Relaxed structures: Ag2CoSnS4

Biaxial strain was applied to Ag2CoSnS4 in the (100) plane. Positive strain is tensile. The atoms and the rest of the lattice relaxed, so that the only stress is the imposed one.

Ag2CoSnS4 (I-42m), spin-polarized, relaxed in HSE06:
{"group": "I-42m", "cell": {"a": 5.506, "c": 12.152}, "sites": [["Ag", "4d", 0, 0.5, 0.25], ["Co", "2a", 0, 0, 0], ["S", "8i", 0.2444, 0.2444, 0.1131], ["Sn", "2b", 0, 0, 0.5]]}

Ag2CoSnS4 (I-42m), spin-polarized, relaxed in PBEsol:
{"group": "I-42m", "cell": {"a": 5.425, "c": 11.61}, "sites": [["Ag", "4d", 0, 0.5, 0.25], ["Co", "2a", 0, 0, 0], ["S", "8i", 0.2283, 0.2283, 0.1153], ["Sn", "2b", 0, 0, 0.5]]}

Ag2CoSnS4 (I-42m), spin-polarized, relaxed in HISS:
{"group": "I-42m", "cell": {"a": 5.488, "c": 12.152}, "sites": [["Ag", "4d", 0, 0.5, 0.25], ["Co", "2a", 0, 0, 0], ["S", "8i", 0.2465, 0.2465, 0.1125], ["Sn", "2b", 0, 0, 0.5]]}

Ag2CoSnS4 (I-42m), -1.6% biaxial strain in the (100) plane, spin-polarized, relaxed in HSE06:
{"group": "I222", "cell": {"a": 5.418, "b": 5.632, "c": 11.957}, "sites": [["Ag", "4j", 0, 0.5, 0.251], ["Co", "2a", 0, 0, 0], ["S", "8k", 0.2431, 0.2453, 0.8864], ["Sn", "2c", 0, 0, 0.5]]}

Ag2CoSnS4 (I-42m), -1.6% biaxial strain in the (100) plane, spin-polarized, relaxed in PBEsol:
{"group": "I222", "cell": {"a": 5.338, "b": 5.559, "c": 11.425}, "sites": [["Ag", "4j", 0, 0.5, 0.2499], ["Co", "2a", 0, 0, 0], ["S", "8k", 0.2272, 0.2287, 0.8844], ["Sn", "2c", 0, 0, 0.5]]}

Ag2CoSnS4 (I-42m), -1.6% biaxial strain in the (100) plane, spin-polarized, relaxed in r2SCAN:
{"group": "I222", "cell": {"a": 5.371, "b": 5.59, "c": 11.88}, "sites": [["Ag", "4j", 0, 0.5, 0.2509], ["Co", "2a", 0, 0, 0], ["S", "8k", 0.2375, 0.2399, 0.8862], ["Sn", "2c", 0, 0, 0.5]]}

Ag2CoSnS4 (I-42m), -1.6% biaxial strain in the (100) plane, spin-polarized, relaxed in HISS:
{"group": "I222", "cell": {"a": 5.4, "b": 5.613, "c": 11.961}, "sites": [["Ag", "4j", 0, 0.5, 0.2511], ["Co", "2a", 0, 0, 0], ["S", "8k", 0.2453, 0.2476, 0.887], ["Sn", "2c", 0, 0, 0.5]]}

Ag2CoSnS4 (I-42m), -0.8% biaxial strain in the (100) plane, spin-polarized, relaxed in HSE06:
{"group": "I222", "cell": {"a": 5.462, "b": 5.569, "c": 12.054}, "sites": [["Ag", "4j", 0, 0.5, 0.2504], ["Co", "2a", 0, 0, 0], ["S", "8k", 0.2437, 0.2448, 0.8867], ["Sn", "2c", 0, 0, 0.5]]}

Ag2CoSnS4 (I-42m), -0.8% biaxial strain in the (100) plane, spin-polarized, relaxed in PBEsol:
{"group": "I222", "cell": {"a": 5.382, "b": 5.492, "c": 11.517}, "sites": [["Ag", "4j", 0, 0.5, 0.25], ["Co", "2a", 0, 0, 0], ["S", "8k", 0.2278, 0.2285, 0.8846], ["Sn", "2c", 0, 0, 0.5]]}

Ag2CoSnS4 (I-42m), -0.8% biaxial strain in the (100) plane, spin-polarized, relaxed in r2SCAN:
{"group": "I222", "cell": {"a": 5.415, "b": 5.525, "c": 11.976}, "sites": [["Ag", "4j", 0, 0.5, 0.2504], ["Co", "2a", 0, 0, 0], ["S", "8k", 0.2382, 0.2394, 0.8864], ["Sn", "2c", 0, 0, 0.5]]}

Ag2CoSnS4 (I-42m), -0.8% biaxial strain in the (100) plane, spin-polarized, relaxed in HISS:
{"group": "I222", "cell": {"a": 5.444, "b": 5.551, "c": 12.059}, "sites": [["Ag", "4j", 0, 0.5, 0.2505], ["Co", "2a", 0, 0, 0], ["S", "8k", 0.2459, 0.247, 0.8872], ["Sn", "2c", 0, 0, 0.5]]}

Ag2CoSnS4 (I-42m), +0.8% biaxial strain in the (100) plane, spin-polarized, relaxed in HSE06:
{"group": "I222", "cell": {"a": 5.442, "b": 5.55, "c": 12.249}, "sites": [["Ag", "4j", 0, 0.5, 0.2504], ["Co", "2a", 0, 0, 0], ["S", "8k", 0.2439, 0.2449, 0.1129], ["Sn", "2c", 0, 0, 0.5]]}

Ag2CoSnS4 (I-42m), +0.8% biaxial strain in the (100) plane, spin-polarized, relaxed in PBEsol:
{"group": "I222", "cell": {"a": 5.358, "b": 5.469, "c": 11.703}, "sites": [["Ag", "4j", 0, 0.5, 0.25], ["Co", "2a", 0, 0, 0], ["S", "8k", 0.228, 0.2288, 0.1151], ["Sn", "2c", 0, 0, 0.5]]}

Ag2CoSnS4 (I-42m), +0.8% biaxial strain in the (100) plane, spin-polarized, relaxed in r2SCAN:
{"group": "I222", "cell": {"a": 5.391, "b": 5.502, "c": 12.169}, "sites": [["Ag", "4j", 0, 0.5, 0.2504], ["Co", "2a", 0, 0, 0], ["S", "8k", 0.2383, 0.2394, 0.1132], ["Sn", "2c", 0, 0, 0.5]]}

Ag2CoSnS4 (I-42m), +0.8% biaxial strain in the (100) plane, spin-polarized, relaxed in HISS:
{"group": "I222", "cell": {"a": 5.424, "b": 5.531, "c": 12.253}, "sites": [["Ag", "4j", 0, 0.5, 0.2505], ["Co", "2a", 0, 0, 0], ["S", "8k", 0.246, 0.2471, 0.1123], ["Sn", "2c", 0, 0, 0.5]]}

Ag2CoSnS4 (I-42m), +1.6% biaxial strain in the (100) plane, spin-polarized, relaxed in HSE06:
{"group": "I222", "cell": {"a": 5.377, "b": 5.594, "c": 12.346}, "sites": [["Ag", "4j", 0, 0.5, 0.2509], ["Co", "2a", 0, 0, 0], ["S", "8k", 0.2434, 0.2454, 0.1127], ["Sn", "2c", 0, 0, 0.5]]}

Ag2CoSnS4 (I-42m), +1.6% biaxial strain in the (100) plane, spin-polarized, relaxed in PBEsol:
{"group": "I222", "cell": {"a": 5.29, "b": 5.512, "c": 11.796}, "sites": [["Ag", "4j", 0, 0.5, 0.2501], ["Co", "2a", 0, 0, 0], ["S", "8k", 0.2275, 0.2292, 0.1149], ["Sn", "2c", 0, 0, 0.5]]}

Ag2CoSnS4 (I-42m), +1.6% biaxial strain in the (100) plane, spin-polarized, relaxed in r2SCAN:
{"group": "I222", "cell": {"a": 5.323, "b": 5.546, "c": 12.266}, "sites": [["Ag", "4j", 0, 0.5, 0.2508], ["Co", "2a", 0, 0, 0], ["S", "8k", 0.2378, 0.24, 0.113], ["Sn", "2c", 0, 0, 0.5]]}

Ag2CoSnS4 (I-42m), +1.6% biaxial strain in the (100) plane, spin-polarized, relaxed in HISS:
{"group": "I222", "cell": {"a": 5.359, "b": 5.575, "c": 12.35}, "sites": [["Ag", "4j", 0, 0.5, 0.2509], ["Co", "2a", 0, 0, 0], ["S", "8k", 0.2455, 0.2475, 0.112], ["Sn", "2c", 0, 0, 0.5]]}

Ag2CoSnS4 (I-42m), +1.6% biaxial strain in the (100) plane, other dimensions held, spin-polarized, relaxed in HSE06:
{"group": "I222", "cell": {"a": 5.506, "b": 5.594, "c": 12.346}, "sites": [["Ag", "4j", 0, 0.5, 0.2503], ["Co", "2a", 0, 0, 0], ["S", "8k", 0.245, 0.2457, 0.1122], ["Sn", "2c", 0, 0, 0.5]]}

Ag2CoSnS4 (I-42m), +1.6% biaxial strain in the (100) plane, other dimensions held, spin-polarized, relaxed in PBEsol:
{"group": "I222", "cell": {"a": 5.425, "b": 5.512, "c": 11.796}, "sites": [["Ag", "4j", 0, 0.5, 0.25], ["Co", "2a", 0, 0, 0], ["S", "8k", 0.2285, 0.229, 0.1147], ["Sn", "2c", 0, 0, 0.5]]}

Ag2CoSnS4 (I-42m), +1.6% biaxial strain in the (100) plane, other dimensions held, spin-polarized, relaxed in r2SCAN:
{"group": "I222", "cell": {"a": 5.458, "b": 5.546, "c": 12.266}, "sites": [["Ag", "4j", 0, 0.5, 0.2503], ["Co", "2a", 0, 0, 0], ["S", "8k", 0.2393, 0.2402, 0.1126], ["Sn", "2c", 0, 0, 0.5]]}

Ag2CoSnS4 (I-42m), +1.6% biaxial strain in the (100) plane, other dimensions held, spin-polarized, relaxed in HISS:
{"group": "I222", "cell": {"a": 5.487, "b": 5.575, "c": 12.35}, "sites": [["Ag", "4j", 0, 0.5, 0.2504], ["Co", "2a", 0, 0, 0], ["S", "8k", 0.2471, 0.2479, 0.1116], ["Sn", "2c", 0, 0, 0.5]]}
